Relaxed structures: Sc2CrC2

In Sc2CrC2, one Cr atom in 6 was replaced by V, Mn or Co. All runs used one cell of 30 atoms, in which the atoms and the lattice relaxed.

Sc2CrC2 (C2/m), relaxed in r2SCAN:
{"group": "C2/m", "cell": {"a": 10.23, "b": 4.697, "c": 6.231, "beta": 116.72}, "sites": [["C", "4i", 0.0062, 0.5, 0.2784], ["C", "4i", 0.1816, 0, 0.1077], ["Cr", "4i", 0.1398, 0.5, 0.6242], ["Sc", "4i", 0.0271, 0, 0.2653], ["Sc", "4i", 0.1778, 0.5, 0.1114]]}

V substituting for Cr in Sc2CrC2 (C2/m), 1 in 6, relaxed in r2SCAN:
30
Lattice="2.7803 0 -5.5923 5.1179 -7.046 0.011 -5.1179 -7.046 -0.011" pbc="T T T"
C -0.814 -7.046 -5.056
Sc -0.834 -9.393 -5.003
C 4.347 -9.399 -4.973
Sc -0.834 -4.699 -5.003
C 4.347 -4.693 -4.973
Sc 4.304 -7.046 -4.934
Sc -2.813 -7.046 -4.157
Sc 2.318 -9.392 -4.104
Sc 2.318 -4.7 -4.104
C 2.075 -11.742 -4.047
C 2.066 -7.046 -4.003
C 2.075 -2.35 -4.047
Cr 0.321 -11.733 -3.497
V 0.219 -7.046 -3.459
Cr 0.321 -2.359 -3.497
Cr 2.5 -11.75 -2.112
Cr 2.454 -7.046 -2.087
Cr 2.5 -2.342 -2.112
C 0.723 -11.74 -1.577
C 0.723 -2.352 -1.577
Sc 0.472 -9.397 -1.458
C 0.727 -7.046 -1.494
Sc 5.58 -7.046 -1.493
Sc 0.472 -4.695 -1.458
C -1.561 -9.392 -0.612
Sc 3.609 -9.399 -0.617
Sc -1.515 -7.046 -0.591
C 3.555 -7.046 -0.609
C -1.561 -4.7 -0.612
Sc 3.609 -4.693 -0.617

V substituting for Cr in Sc2CrC2 (C2/m), 1 in 6, relaxed in PBEsol:
30
Lattice="2.743 0 -5.5338 5.0722 -6.9727 0.0223 -5.0722 -6.9727 -0.0223" pbc="T T T"
Sc -0.839 -9.296 -4.958
C -0.817 -6.973 -5.021
Sc -0.839 -4.65 -4.958
C 4.296 -9.301 -4.93
Sc 4.255 -6.973 -4.874
C 4.296 -4.645 -4.93
Sc 2.284 -9.295 -4.059
Sc -2.804 -6.973 -4.122
Sc 2.284 -4.651 -4.059
C 2.052 -11.618 -4.015
C 2.037 -6.973 -3.967
C 2.052 -2.327 -4.015
Cr 0.3 -11.604 -3.455
Cr 0.3 -2.342 -3.455
V 0.189 -6.973 -3.414
Cr 2.488 -11.63 -2.098
Cr 2.434 -6.973 -2.07
Cr 2.488 -2.315 -2.098
C 0.712 -11.62 -1.551
C 0.712 -2.326 -1.551
C 0.71 -6.973 -1.47
Sc 5.528 -6.973 -1.473
Sc 0.471 -9.3 -1.444
Sc 0.471 -4.646 -1.444
C -1.546 -9.295 -0.595
Sc 3.578 -9.3 -0.609
Sc -1.504 -6.973 -0.588
C 3.523 -6.973 -0.581
C -1.546 -4.651 -0.595
Sc 3.578 -4.645 -0.609

Mn substituting for Cr in Sc2CrC2 (C2/m), 1 in 6, relaxed in r2SCAN:
30
Lattice="2.8104 0 -5.554 5.1192 -7.0413 -0.0163 -5.1192 -7.0413 0.0163" pbc="T T T"
C 4.365 -9.389 -4.965
Sc 4.304 -7.041 -4.961
C 4.365 -4.694 -4.965
Sc -0.798 -9.389 -4.909
C -0.732 -7.041 -4.91
Sc -0.798 -4.693 -4.909
Sc 2.346 -9.391 -4.081
Sc -2.781 -7.041 -4.054
Sc 2.346 -4.691 -4.081
C 2.095 -11.737 -4.002
C 2.11 -7.041 -4.022
C 2.095 -2.346 -4.002
Cr 0.318 -11.738 -3.463
Mn 0.361 -7.041 -3.481
Cr 0.318 -2.344 -3.463
Cr 2.47 -11.732 -2.082
Cr 2.481 -7.041 -2.109
Cr 2.47 -2.351 -2.082
C 0.712 -7.041 -1.578
C 0.709 -11.735 -1.534
Sc 0.462 -9.386 -1.487
Sc 5.587 -7.041 -1.478
Sc 0.462 -4.696 -1.487
C 0.709 -2.348 -1.534
C -1.555 -9.387 -0.593
Sc 3.616 -9.386 -0.63
Sc -1.504 -7.041 -0.614
C 3.56 -7.041 -0.613
C -1.555 -4.696 -0.593
Sc 3.616 -4.697 -0.63

Mn substituting for Cr in Sc2CrC2 (C2/m), 1 in 6, relaxed in PBEsol:
30
Lattice="2.772 0 -5.4931 5.0719 -6.9736 -0.0046 -5.0719 -6.9736 0.0046" pbc="T T T"
Sc -0.801 -9.3 -4.857
C 4.311 -9.298 -4.922
C -0.74 -6.974 -4.882
Sc 4.254 -6.974 -4.898
Sc -0.801 -4.648 -4.857
C 4.311 -4.65 -4.922
C 2.067 -11.623 -3.969
Sc 2.312 -9.301 -4.031
Sc -2.765 -6.974 -4.012
C 2.082 -6.974 -3.993
Sc 2.312 -4.646 -4.031
C 2.067 -2.324 -3.969
Cr 0.294 -11.63 -3.418
Mn 0.341 -6.974 -3.439
Cr 0.294 -2.317 -3.418
Cr 2.456 -11.619 -2.064
Cr 2.469 -6.974 -2.088
Cr 2.456 -2.328 -2.064
C 0.7 -6.974 -1.552
C 0.697 -11.621 -1.507
Sc 0.458 -9.297 -1.475
Sc 5.538 -6.974 -1.452
Sc 0.458 -4.65 -1.475
C 0.697 -2.327 -1.507
C -1.54 -9.297 -0.575
Sc 3.579 -9.296 -0.62
Sc -1.492 -6.974 -0.622
C 3.528 -6.974 -0.583
C -1.54 -4.651 -0.575
Sc 3.579 -4.651 -0.62

Co substituting for Cr in Sc2CrC2 (C2/m), 1 in 6, relaxed in r2SCAN:
30
Lattice="2.8358 0 -5.5739 5.1303 -7.0247 -0.0341 -5.1303 -7.0247 0.0341" pbc="T T T"
C 4.394 -9.373 -4.982
C -0.761 -7.025 -4.979
Sc 4.341 -7.025 -4.995
C 4.394 -4.676 -4.982
Sc -0.781 -9.343 -4.923
Sc -0.781 -4.706 -4.923
Sc 2.381 -9.372 -4.091
Sc -2.769 -7.025 -4.063
Sc 2.381 -4.677 -4.091
C 2.128 -11.706 -4.013
C 2.186 -7.025 -4.012
C 2.128 -2.343 -4.013
Cr 0.356 -11.701 -3.483
Co 0.356 -7.025 -3.484
Cr 0.356 -2.348 -3.483
Cr 2.476 -11.695 -2.083
Cr 2.429 -7.025 -2.139
Cr 2.476 -2.355 -2.083
C 0.706 -11.69 -1.554
C 0.707 -7.025 -1.579
C 0.706 -2.36 -1.554
Sc 0.462 -9.358 -1.487
Sc 5.626 -7.025 -1.475
Sc 0.462 -4.692 -1.487
C 3.552 -7.025 -0.653
C -1.552 -9.354 -0.587
Sc 3.629 -9.362 -0.645
C -1.552 -4.695 -0.587
Sc 3.629 -4.687 -0.645
Sc -1.529 -7.025 -0.532

Co substituting for Cr in Sc2CrC2 (C2/m), 1 in 6, relaxed in PBEsol:
30
Lattice="2.7925 0 -5.5094 5.0796 -6.9623 -0.0197 -5.0796 -6.9623 0.0197" pbc="T T T"
Sc -0.788 -9.269 -4.871
C 4.333 -9.29 -4.936
C -0.759 -6.962 -4.93
Sc 4.281 -6.962 -4.926
Sc -0.788 -4.655 -4.871
C 4.333 -4.635 -4.936
C 2.094 -11.604 -3.977
Sc 2.338 -9.29 -4.039
Sc -2.755 -6.962 -4.018
C 2.15 -6.962 -3.985
Sc 2.338 -4.635 -4.039
C 2.094 -2.321 -3.977
Cr 0.324 -11.604 -3.433
Co 0.344 -6.962 -3.446
Cr 0.324 -2.32 -3.433
Cr 2.458 -11.59 -2.066
Cr 2.424 -6.962 -2.112
Cr 2.458 -2.334 -2.066
C 0.697 -6.962 -1.554
C 0.691 -11.586 -1.522
Sc 0.461 -9.277 -1.474
Sc 5.568 -6.962 -1.451
Sc 0.461 -4.648 -1.474
C 0.691 -2.338 -1.522
C -1.537 -9.271 -0.573
Sc 3.588 -9.281 -0.633
Sc -1.506 -6.962 -0.554
C 3.521 -6.962 -0.616
C -1.537 -4.653 -0.573
Sc 3.588 -4.643 -0.633
